Relaxed structures: TaNbC2

Biaxial strain was applied to TaNbC2 in the (110) plane. Positive strain is tensile. Indices refer to the conventional cell of the ordered crystal (P4/mmm). On the cubic axes of the simpler crystal in which Nb and Ta aren't told apart, (110) is of the type {100}. The atoms and the rest of the lattice relaxed, so that the only stress is the imposed one.

TaNbC2 (P4/mmm), -1.5% biaxial strain in the (110) plane, relaxed in PBEsol (GPAW):
{"group": "Cmmm", "cell": {"a": 4.377, "b": 4.464, "c": 4.375}, "sites": [["C", "2b", 0, 0.5, 0], ["C", "2d", 0, 0, 0.5], ["Nb", "2c", 0, 0.5, 0.5], ["Ta", "2a", 0, 0, 0]]}

TaNbC2 (P4/mmm), -0.75% biaxial strain in the (110) plane, relaxed in PBEsol (GPAW):
{"group": "Cmmm", "cell": {"a": 4.41, "b": 4.454, "c": 4.409}, "sites": [["C", "2b", 0, 0.5, 0], ["C", "2d", 0, 0, 0.5], ["Nb", "2c", 0, 0.5, 0.5], ["Ta", "2a", 0, 0, 0]]}

TaNbC2 (P4/mmm), +0.75% biaxial strain in the (110) plane, relaxed in PBEsol (GPAW):
{"group": "Cmmm", "cell": {"a": 4.433, "b": 4.477, "c": 4.475}, "sites": [["C", "2b", 0, 0.5, 0], ["C", "2d", 0, 0, 0.5], ["Nb", "2c", 0, 0.5, 0.5], ["Ta", "2a", 0, 0, 0]]}

TaNbC2 (P4/mmm), +1.5% biaxial strain in the (110) plane, relaxed in PBEsol (GPAW):
{"group": "Cmmm", "cell": {"a": 4.422, "b": 4.51, "c": 4.509}, "sites": [["C", "2b", 0, 0.5, 0], ["C", "2d", 0, 0, 0.5], ["Nb", "2c", 0, 0.5, 0.5], ["Ta", "2a", 0, 0, 0]]}

TaNbC2 (P4/mmm), +1.5% biaxial strain in the (110) plane, other dimensions held, relaxed in PBEsol (GPAW):
{"group": "Cmmm", "cell": {"a": 4.444, "b": 4.51, "c": 4.509}, "sites": [["C", "2b", 0, 0.5, 0], ["C", "2d", 0, 0, 0.5], ["Nb", "2c", 0, 0.5, 0.5], ["Ta", "2a", 0, 0, 0]]}
